Computed properties of Pb2TiMoO6 (I4/m)

This crystal was derived from Sr2TiMoO6 (I4/m; itself made from SrTiO3 by substitution) by replacing Sr by Pb.

Method
Structure relaxed by PBEsol in the program Quantum ESPRESSO. Relaxed separately: the machine-learned potential CHGNet 0.3.0 and LDA (our DFT code).

Computing times, on virtual CPUs of a shared Intel Xeon (Granite Rapids) server
Method | k-points | One run
PBEsol (Quantum ESPRESSO) | 8×8×8 | not given
LDA (our DFT code) | 8×8×8 | 33 s on 1 CPU
r2SCAN (our DFT code) | 8×8×8 | 2.3 min on 2 CPUs
HSE06 (our DFT code) | 5×5×5 | 2.6 min on 2 CPUs
CHGNet 0.3.0 | n/a | under 1 s on 1 CPU
One run is the wall time to compute the 10-atom cell from scratch, at fixed geometry with those k-points, plus any analysis of its bands, orbitals and charges, which differs between methods.

The density of states is a broadened average over interpolated bands, and can be 20% or more from the value at the Fermi level itself.

Structure
The crystal is tetragonal (I4/m). Its primitive cell in JSON:
{"lattice_angstrom": [[-0.0065, 5.5827, 0.0], [-5.5827, 0.0052, 0.0], [2.7946, -2.7939, 3.9435]], "species": ["O", "O", "O", "O", "O", "O", "Ti", "Pb", "Pb", "Mo"], "fractional": [[0.7636, 0.2643, 0.0279], [0.2643, 0.2364, 0.5006], [0.7357, 0.7636, 0.4994], [0.2364, 0.7357, 0.9721], [0.7497, 0.7497, 0.0], [0.2503, 0.2503, 0.0], [0.0, 0.0, 0.0], [0.75, 0.25, 0.5], [0.25, 0.75, 0.5], [0.5, 0.5, 0.0]]}

Properties
Method | Formation energy (eV/atom) | Volume per atom (Å³) | Density of states at E_F (states/eV per atom) | Highest phonon at Γ (cm⁻¹)
PBEsol | −2.009 | 12.29 | 0.39 | n/a
CHGNet 0.3.0 | n/a | 13.17 | n/a | 649
LDA | −2.241 | 11.99 | 0.37 | n/a

It has no band gap in PBEsol.

Stability
At 0 K, PBEsol in our DFT code finds a vibration that is very soft or unstable.